Crystal record: Ba4ZnAg2Al (Cm)

This crystal was derived from Ba4Zn3Al (Pmm2) by replacing 66.7% of the Zn by Ag in an ordered pattern, then rearranging the Ag and Zn atoms into a pattern of space group Cm.

r2SCAN: meta-GGA DFT (VASP), gave the structure
PBEsol: plane-wave DFT (VASP), relaxed for itself
MACE-MPA-0: machine-learned potential, relaxed for itself

Computing times, on virtual CPUs of a shared Intel Xeon server
Method | k-points | One run
r2SCAN (VASP) | 5×5×5 | not given
r2SCAN (GPAW) | 5×5×5 | 16 min on 8 CPUs
PBEsol (VASP) | 5×5×5 | not given
MACE-MPA-0 | n/a | under 1 s on 1 CPU
One run is the wall time to compute the 16-atom cell from scratch, at fixed geometry with those k-points, plus any analysis of its bands, orbitals and charges, which differs between methods.

The density of states is a broadened average over interpolated bands, and can be 20% or more from the value at the Fermi level itself.

Monoclinic, Cm (No. 8), with a = 9.620 Å, b = 10.324 Å, c = 12.653 Å, β = 112.3°
Al 4b (0.301, 0.2521, 0.1020)
Ag 2a (0.342, 0, 0.7009), 4b (0.098, 0.2483, 0.1975), 2a (0.554, 0, 0.5907)
Zn 2a (0.854, 0, 0.6942), 2a (0.041, 0, 0.5951)
Ba 2a (0.004, 0, 0.0035), 2a (0.500, 0, 0.0063), 4b (0.250, 0.2432, 0.4997), 2a (0.399, 0, 0.2935), 2a (0.896, 0, 0.2967), 4b (0.147, 0.2563, 0.7918)

At 0 K, MACE-MPA-0 finds no imaginary vibration in a supercell of 64 atoms. In r2SCAN another ordering, of space group Pmm2, lies 9 meV/atom lower.

Method | Formation energy (eV/atom) | Volume per atom (Å³) | Bulk modulus (GPa) | Density of states within 0.4 eV of E_F (states/eV per atom)
r2SCAN | −0.205 | 36.35 | n/a | 0.89
PBEsol | −0.176 | 34.24 | n/a | 0.92
MACE-MPA-0 | −0.193 | 36.73 | 19 | n/a

It has no band gap in r2SCAN.